Crystal record: Y8Te3 (R-3m)

This crystal was derived from Bi8Se3 (R-3m; itself a constructed crystal) by replacing Bi by Y, then replacing Se by Te.

r2SCAN: meta-GGA DFT (VASP), gave the structure
PBEsol: plane-wave DFT (VASP), relaxed for itself
SevenNet-0: machine-learned potential, relaxed for itself

Computing times, on virtual CPUs of a shared Intel Xeon server
Method | k-points | One run
r2SCAN (VASP) | 9×9×9 | 12 min on 16 CPUs
PBEsol (VASP) | 9×9×9 | 7 min on 16 CPUs
SevenNet-0 | n/a | under 1 s on 1 CPU
One run is the wall time to compute the 11-atom cell from scratch, at fixed geometry with those k-points, plus any analysis of its bands, orbitals and charges, which differs between methods.

The density of states is a broadened average over interpolated bands, and can be 20% or more from the value at the Fermi level itself.

Trigonal, R-3m (No. 166, hexagonal axes), with a = 3.965 Å, c = 78.662 Å
Te 3a (0, 0, 0), 6c (0, 0, 0.2824)
Y 6c (0, 0, 0.0775), 6c (0, 0, 0.1844), 6c (0, 0, 0.3590), 6c (0, 0, 0.4462)

Property | Method and value
Formation energy (eV/atom) | r2SCAN gives −0.721, PBEsol gives −0.624, SevenNet-0 gives −0.670
Volume per atom (Å³) | r2SCAN gives 32.45, PBEsol gives 30.51, SevenNet-0 gives 31.98
Bulk modulus (GPa) | SevenNet-0 gives 49
Density of states within 0.4 eV of E_F (states/eV per atom) | r2SCAN gives 1.08, PBEsol gives 1.13

It has no band gap in r2SCAN, and the states at the Fermi level are mainly Y d.

A sample of this composition has been made, with a cell that fits C2/m (Maggard et al., 1998).

At 0 K, SevenNet-0 finds no imaginary vibration in a supercell of 44 atoms.